Relaxed structures from a DFT study of Br on O's site in ZnO (P63mc)

They can include metastable forms and reference structures, such as a clean host or a free molecule. Learned potentials proposed many of the starting structures, and made any amorphous part.

A periodic cell (BrO35Zn36, charge +1), relaxed in r2SCAN:
72
Lattice="9.7064 0 0 4.8532 8.406 0 0 0 10.4233" pbc="T T T"
Zn 4.865 4.677 0.001
Br 9.702 1.864 1.911
O 3.266 1.873 1.966
O 6.432 1.869 1.965
O 4.853 4.67 1.972
O 8.065 4.694 1.963
O 11.345 4.693 1.965
O 6.481 7.437 1.964
O 12.924 7.436 1.965
O 9.702 7.469 1.98
Zn 4.845 0.926 2.604
Zn 3.243 3.739 2.595
Zn 6.458 3.735 2.595
Zn 4.847 6.527 2.596
Zn 8.087 6.535 2.604
Zn 11.313 6.534 2.603
Zn 1.952 0.735 2.786
Zn 7.738 0.731 2.795
Zn 9.703 4.122 2.786
O 4.859 0.932 4.573
O 3.244 3.743 4.566
O 6.476 3.74 4.567
O 4.856 6.542 4.568
O 8.096 6.544 4.575
O 11.324 6.546 4.573
O 1.655 0.922 4.681
O 8.063 0.921 4.683
O 9.714 3.775 4.681
Zn 3.287 1.908 5.249
Zn 9.714 1.872 5.215
Zn 4.862 4.676 5.208
Zn 9.712 7.477 5.227
Zn 6.433 1.906 5.252
Zn 8.047 4.694 5.252
Zn 11.383 4.699 5.25
Zn 6.468 7.425 5.252
Zn 12.952 7.424 5.254
O 3.266 1.888 7.198
O 6.439 1.887 7.2
O 9.705 1.867 7.212
O 4.853 4.67 7.177
O 8.055 4.685 7.2
O 11.359 4.686 7.199
O 6.467 7.434 7.201
O 12.943 7.435 7.202
O 9.707 7.472 7.193
Zn 1.665 0.905 7.704
Zn 8.038 0.904 7.712
Zn 9.707 3.791 7.703
Zn 4.851 0.923 7.842
Zn 3.25 3.743 7.84
Zn 6.453 3.742 7.839
Zn 4.85 6.519 7.841
Zn 8.096 6.542 7.84
Zn 11.314 6.54 7.842
O 1.679 0.912 9.692
O 8.059 0.917 9.698
O 9.718 3.8 9.691
O 4.866 0.938 9.807
Zn 9.727 1.88 9.847
O 3.243 3.74 9.809
O 6.486 3.744 9.808
O 4.867 6.548 9.81
O 8.104 6.548 9.803
O 11.333 6.547 9.807
Zn 3.244 1.87 10.407
Zn 6.491 1.873 10.405
Zn 8.111 4.679 10.403
Zn 11.33 4.676 10.407
Zn 6.49 7.486 10.404
Zn 9.718 7.48 10.42
Zn 12.955 7.487 10.406

A periodic cell (BrO69Zn70, charge +1), relaxed in r2SCAN:
140
Lattice="9.7064 5.604 -5.2116 3.2355 11.208 5.2116 11.3242 -2.802 5.2116" pbc="T T T"
O 8.039 4.598 -3.252
Br 9.708 7.47 -3.282
O 11.362 4.602 -3.244
Zn 6.421 3.656 -2.608
Zn 9.702 3.735 -2.615
Zn 7.704 6.314 -2.442
Zn 11.705 6.316 -2.44
O 1.67 0.906 -0.722
O 6.465 3.738 -0.635
O 12.934 3.742 -0.642
O 16.164 3.733 -0.641
O 9.7 3.758 -0.64
O 8.055 6.517 -0.558
O 11.358 6.52 -0.556
O 14.568 6.544 -0.636
O 12.934 9.335 -0.63
O 9.708 9.378 -0.555
O 11.334 12.145 -0.637
Zn 3.238 1.861 -0.006
Zn 6.476 1.87 -0.002
Zn 9.697 1.883 -0.034
Zn 12.962 1.871 -0.029
Zn 11.319 4.633 0.048
Zn 4.848 4.666 0.002
Zn 14.553 4.674 -0.017
Zn 17.786 4.658 -0.025
Zn 9.707 7.472 -0.015
Zn 12.979 7.491 0.043
Zn 16.193 7.466 0
Zn 8.054 10.288 0.049
Zn 11.36 10.295 0.043
Zn 14.553 10.269 0.013
Zn 12.945 13.091 -0.001
Zn 8.082 4.631 0.054
Zn 6.435 7.485 0.054
O 9.695 1.897 1.941
O 12.975 1.889 1.947
O 4.851 -0.938 1.975
O 3.32 1.863 1.974
O 6.518 1.886 1.97
O 16.175 1.867 1.977
O 1.657 4.743 1.974
O 4.844 4.664 1.975
O 8.076 4.668 2.009
O 11.308 4.664 2.006
O 14.515 4.687 1.956
O 17.708 4.662 1.96
O 6.463 7.462 2.009
O 9.702 7.47 1.96
O 12.939 7.478 2.004
O 16.181 7.472 1.978
O 19.374 7.534 1.968
O 8.075 10.264 2.006
O 11.328 10.269 2.005
O 14.54 10.262 1.99
O 17.753 10.287 1.969
O 9.698 13.03 1.956
O 16.168 13.03 1.97
O 12.944 13.078 1.977
Zn 11.33 1.009 2.5
Zn 4.95 0.926 2.598
Zn 8.115 0.935 2.599
Zn 14.56 0.934 2.61
Zn 3.234 3.733 2.608
Zn 6.453 3.74 2.623
Zn 9.691 3.741 2.628
Zn 12.93 3.74 2.616
Zn 16.082 3.732 2.603
Zn 4.849 6.519 2.622
Zn 8.091 6.539 2.608
Zn 11.316 6.541 2.602
Zn 14.563 6.543 2.598
Zn 17.792 6.533 2.596
Zn 6.468 9.323 2.628
Zn 9.705 9.331 2.602
Zn 12.937 9.337 2.642
Zn 16.156 9.337 2.615
Zn 19.368 9.41 2.596
Zn 8.087 12.13 2.616
Zn 11.33 12.143 2.598
Zn 14.546 12.123 2.615
Zn 17.802 12.143 2.59
Zn 16.22 14.867 2.597
Zn 21.03 6.975 2.772
O 9.654 -1.899 4.483
O 11.328 0.992 4.49
Zn 11.325 -0.934 4.643
O 8.103 0.925 4.579
O 14.55 0.927 4.588
O 6.457 3.728 4.593
O 9.697 3.738 4.598
O 12.946 3.741 4.589
O 16.177 3.729 4.577
O 4.84 6.528 4.593
O 8.085 6.535 4.583
O 11.317 6.533 4.577
O 14.568 6.53 4.568
O 17.811 6.521 4.571
O 6.468 9.329 4.597
O 9.699 9.336 4.577
O 12.947 9.343 4.62
O 16.178 9.342 4.6
O 19.415 9.33 4.569
O 3.235 9.355 4.579
O 8.095 12.142 4.589
O 14.561 12.141 4.601
O 17.808 12.149 4.564
O 21.022 12.132 4.571
O 11.322 12.152 4.568
Zn 9.713 1.869 5.198
Zn 12.939 1.873 5.205
Zn 8.072 4.67 5.204
Zn 11.319 4.669 5.206
Zn 14.565 4.673 5.209
Zn 6.463 7.456 5.205
Zn 9.702 7.469 5.201
Zn 12.944 7.451 5.182
Zn 16.186 7.457 5.177
Zn 4.858 10.277 5.199
Zn 8.085 10.269 5.205
Zn 11.308 10.286 5.182
Zn 14.565 10.276 5.233
Zn 17.809 10.289 5.182
Zn 21.031 10.266 5.195
Zn 19.418 13.079 5.208
Zn 22.635 13.073 5.186
O 11.32 4.668 7.188
O 14.599 4.7 7.181
O 12.944 7.44 7.159
O 16.197 7.448 7.153
O 9.708 7.472 7.178
O 11.297 10.291 7.159
O 14.568 10.279 7.243
O 17.829 10.292 7.158
Zn 12.886 9.307 7.704
Zn 16.246 9.307 7.712
Zn 12.984 3.821 7.809
Zn 11.317 6.538 7.804
Zn 14.574 6.559 7.81
Zn 9.704 9.333 7.805

A periodic cell (BrO35Zn36, charge +1), relaxed in HSE06:
72
Lattice="9.7064 0 0 4.8532 8.406 0 0 0 10.4233" pbc="T T T"
Zn 4.862 4.676 0.008
Br 9.701 1.864 1.892
O 3.267 1.87 1.967
O 6.44 1.871 1.968
O 4.855 4.67 1.982
O 8.073 4.695 1.966
O 11.342 4.695 1.967
O 6.486 7.445 1.966
O 12.929 7.444 1.968
O 9.706 7.471 1.986
Zn 4.853 0.931 2.598
Zn 3.242 3.739 2.597
Zn 6.466 3.739 2.598
Zn 4.853 6.531 2.597
Zn 8.088 6.537 2.6
Zn 11.323 6.537 2.598
Zn 1.945 0.745 2.786
Zn 7.758 0.743 2.788
Zn 9.707 4.112 2.786
O 4.858 0.931 4.569
O 3.244 3.742 4.57
O 6.471 3.741 4.571
O 4.857 6.537 4.57
O 8.099 6.545 4.571
O 11.322 6.545 4.57
O 1.651 0.919 4.68
O 8.063 0.919 4.679
O 9.71 3.774 4.681
Zn 3.284 1.903 5.238
Zn 6.432 1.904 5.241
Zn 9.711 1.872 5.214
Zn 4.858 4.675 5.213
Zn 8.044 4.696 5.24
Zn 11.378 4.696 5.238
Zn 6.47 7.422 5.24
Zn 12.952 7.422 5.241
Zn 9.711 7.476 5.223
O 3.27 1.889 7.19
O 6.441 1.889 7.192
O 9.709 1.869 7.22
O 4.856 4.671 7.186
O 8.058 4.689 7.191
O 11.359 4.689 7.19
O 6.472 7.436 7.191
O 12.945 7.436 7.192
O 9.708 7.473 7.193
Zn 1.674 0.903 7.713
Zn 8.036 0.904 7.716
Zn 9.708 3.799 7.713
Zn 4.855 0.925 7.848
Zn 3.251 3.744 7.846
Zn 6.459 3.744 7.847
Zn 4.855 6.523 7.846
Zn 8.098 6.543 7.847
Zn 11.317 6.543 7.848
O 1.667 0.915 9.7
O 8.056 0.915 9.7
O 9.715 3.789 9.699
O 4.862 0.935 9.815
Zn 9.715 1.874 9.845
O 3.243 3.74 9.818
O 6.479 3.738 9.818
O 4.858 6.545 9.817
O 8.099 6.544 9.814
O 11.329 6.545 9.815
Zn 3.238 1.868 10.402
Zn 6.487 1.867 10.404
Zn 8.104 4.671 10.401
Zn 11.325 4.673 10.402
Zn 6.479 7.485 10.401
Zn 9.715 7.477 10.422
Zn 12.948 7.487 10.404

A periodic cell (BrO35Zn36, net moment 1 μB), relaxed in HSE06:
72
Lattice="9.7064 0 0 4.8532 8.406 0 0 0 10.4233" pbc="T T T"
Zn 4.868 4.675 0.007
Br 9.724 1.865 1.904
O 3.28 1.873 1.967
O 6.453 1.874 1.966
O 4.866 4.672 1.978
O 8.083 4.694 1.965
O 11.356 4.696 1.966
O 6.497 7.443 1.965
O 12.941 7.443 1.966
O 9.719 7.473 1.979
Zn 4.867 0.931 2.599
Zn 3.255 3.74 2.597
Zn 6.474 3.741 2.599
Zn 4.865 6.53 2.598
Zn 8.104 6.537 2.598
Zn 11.333 6.539 2.6
Zn 1.972 0.735 2.793
Zn 7.763 0.739 2.789
Zn 9.718 4.124 2.788
O 4.867 0.933 4.57
O 3.252 3.742 4.569
O 6.48 3.742 4.57
O 4.867 6.539 4.57
O 8.106 6.544 4.569
O 11.333 6.545 4.571
O 1.66 0.921 4.682
O 8.075 0.922 4.678
O 9.72 3.77 4.679
Zn 3.294 1.905 5.242
Zn 6.444 1.904 5.241
Zn 9.721 1.871 5.226
Zn 4.867 4.676 5.213
Zn 8.056 4.696 5.241
Zn 11.386 4.696 5.242
Zn 6.48 7.423 5.244
Zn 12.962 7.425 5.243
Zn 9.721 7.477 5.221
O 3.277 1.89 7.194
O 6.452 1.89 7.193
O 9.718 1.869 7.23
O 4.863 4.673 7.185
O 8.067 4.689 7.193
O 11.367 4.688 7.194
O 6.481 7.436 7.195
O 12.954 7.438 7.195
O 9.717 7.475 7.192
Zn 1.683 0.903 7.71
Zn 8.044 0.905 7.714
Zn 9.716 3.799 7.711
Zn 4.863 0.926 7.841
Zn 3.259 3.745 7.842
Zn 6.466 3.746 7.84
Zn 4.862 6.524 7.842
Zn 8.107 6.543 7.841
Zn 11.325 6.543 7.84
O 1.677 0.911 9.697
O 8.06 0.913 9.7
O 9.72 3.789 9.697
O 4.868 0.933 9.807
Zn 9.723 1.871 9.835
O 3.247 3.737 9.813
O 6.486 3.738 9.811
O 4.867 6.544 9.812
O 8.106 6.541 9.807
O 11.335 6.542 9.806
Zn 3.246 1.866 10.404
Zn 6.49 1.868 10.404
Zn 8.11 4.67 10.402
Zn 11.332 4.672 10.404
Zn 6.489 7.482 10.403
Zn 9.721 7.475 10.419
Zn 12.953 7.482 10.404

A periodic cell (BrO35Zn36, charge +1), relaxed in DD-RSH-CAM:
72
Lattice="9.7064 0 0 4.8532 8.406 0 0 0 10.4233" pbc="T T T"
Zn 4.862 4.676 0.009
Zn 9.714 7.477 0
Br 9.701 1.864 1.886
O 3.267 1.866 1.971
O 6.441 1.867 1.972
O 4.854 4.67 1.985
O 8.078 4.697 1.971
O 11.339 4.698 1.971
O 6.49 7.448 1.971
O 12.926 7.446 1.973
O 9.706 7.471 1.993
Zn 4.854 0.935 2.595
Zn 3.241 3.739 2.596
Zn 6.467 3.739 2.596
Zn 4.854 6.532 2.596
Zn 8.086 6.536 2.597
Zn 11.326 6.537 2.595
Zn 1.946 0.745 2.789
Zn 7.759 0.743 2.789
Zn 9.708 4.113 2.789
O 4.858 0.931 4.568
O 3.244 3.741 4.573
O 6.47 3.741 4.573
O 4.857 6.537 4.572
O 8.099 6.544 4.569
O 11.323 6.545 4.569
O 1.652 0.918 4.683
O 8.061 0.918 4.681
O 9.71 3.776 4.683
Zn 3.282 1.902 5.238
Zn 6.433 1.903 5.24
Zn 9.71 1.871 5.221
Zn 4.858 4.675 5.212
Zn 8.044 4.696 5.239
Zn 11.377 4.695 5.238
Zn 6.47 7.422 5.239
Zn 12.952 7.422 5.24
Zn 9.711 7.476 5.222
O 3.27 1.888 7.188
O 6.441 1.888 7.19
O 9.71 1.869 7.229
O 4.856 4.671 7.188
O 8.059 4.69 7.189
O 11.359 4.69 7.188
O 6.474 7.436 7.188
O 12.944 7.436 7.19
O 9.708 7.473 7.194
Zn 1.677 0.902 7.714
Zn 8.035 0.903 7.715
Zn 9.709 3.802 7.713
Zn 4.855 0.927 7.848
Zn 3.25 3.744 7.844
Zn 6.461 3.744 7.846
Zn 4.856 6.525 7.845
Zn 8.098 6.543 7.847
Zn 11.319 6.543 7.848
O 1.665 0.916 9.697
O 8.056 0.915 9.696
O 9.714 3.787 9.697
O 4.861 0.934 9.816
Zn 9.713 1.873 9.826
O 3.242 3.74 9.818
O 6.478 3.737 9.819
O 4.857 6.545 9.818
O 8.099 6.544 9.816
O 11.327 6.545 9.816
Zn 3.238 1.867 10.4
Zn 6.486 1.865 10.402
Zn 8.103 4.67 10.4
Zn 11.325 4.673 10.401
Zn 6.478 7.484 10.4
Zn 12.946 7.486 10.403

A periodic cell (BrO35Zn36, net moment 1 μB), relaxed in DD-RSH-CAM:
72
Lattice="9.7064 0 0 4.8532 8.406 0 0 0 10.4233" pbc="T T T"
Zn 4.867 4.674 0.007
Br 9.724 1.865 1.897
O 3.28 1.869 1.971
O 6.453 1.87 1.97
O 4.866 4.672 1.98
O 8.088 4.697 1.969
O 11.352 4.698 1.97
O 6.501 7.446 1.97
O 12.938 7.446 1.97
O 9.72 7.473 1.985
Zn 4.867 0.935 2.595
Zn 3.255 3.741 2.596
Zn 6.476 3.741 2.596
Zn 4.865 6.531 2.596
Zn 8.101 6.537 2.595
Zn 11.336 6.538 2.597
Zn 1.973 0.736 2.795
Zn 7.763 0.739 2.791
Zn 9.719 4.125 2.791
O 4.866 0.933 4.569
O 3.252 3.741 4.571
O 6.48 3.741 4.572
O 4.866 6.538 4.572
O 8.104 6.543 4.568
O 11.333 6.544 4.57
O 1.661 0.919 4.684
O 8.073 0.92 4.681
O 9.719 3.772 4.681
Zn 3.292 1.903 5.243
Zn 6.444 1.902 5.242
Zn 9.72 1.871 5.232
Zn 4.866 4.674 5.212
Zn 8.055 4.694 5.242
Zn 11.385 4.694 5.242
Zn 6.479 7.423 5.244
Zn 12.961 7.425 5.243
Zn 9.72 7.476 5.22
O 3.278 1.889 7.194
O 6.452 1.889 7.193
O 9.719 1.87 7.239
O 4.864 4.673 7.187
O 8.069 4.69 7.193
O 11.367 4.689 7.193
O 6.483 7.438 7.195
O 12.953 7.439 7.195
O 9.718 7.475 7.194
Zn 1.685 0.903 7.71
Zn 8.044 0.905 7.713
Zn 9.717 3.802 7.71
Zn 4.864 0.928 7.84
Zn 3.259 3.745 7.84
Zn 6.468 3.745 7.838
Zn 4.864 6.526 7.839
Zn 8.107 6.543 7.84
Zn 11.327 6.543 7.839
O 1.675 0.911 9.694
O 8.06 0.913 9.696
O 9.72 3.787 9.693
O 4.867 0.932 9.808
Zn 9.722 1.87 9.815
O 3.246 3.737 9.812
O 6.486 3.737 9.81
O 4.866 6.544 9.812
O 8.106 6.541 9.807
O 11.333 6.542 9.807
Zn 3.246 1.865 10.404
Zn 6.489 1.867 10.403
Zn 8.109 4.67 10.402
Zn 11.331 4.672 10.403
Zn 6.488 7.481 10.402
Zn 9.72 7.475 10.421
Zn 12.952 7.481 10.403
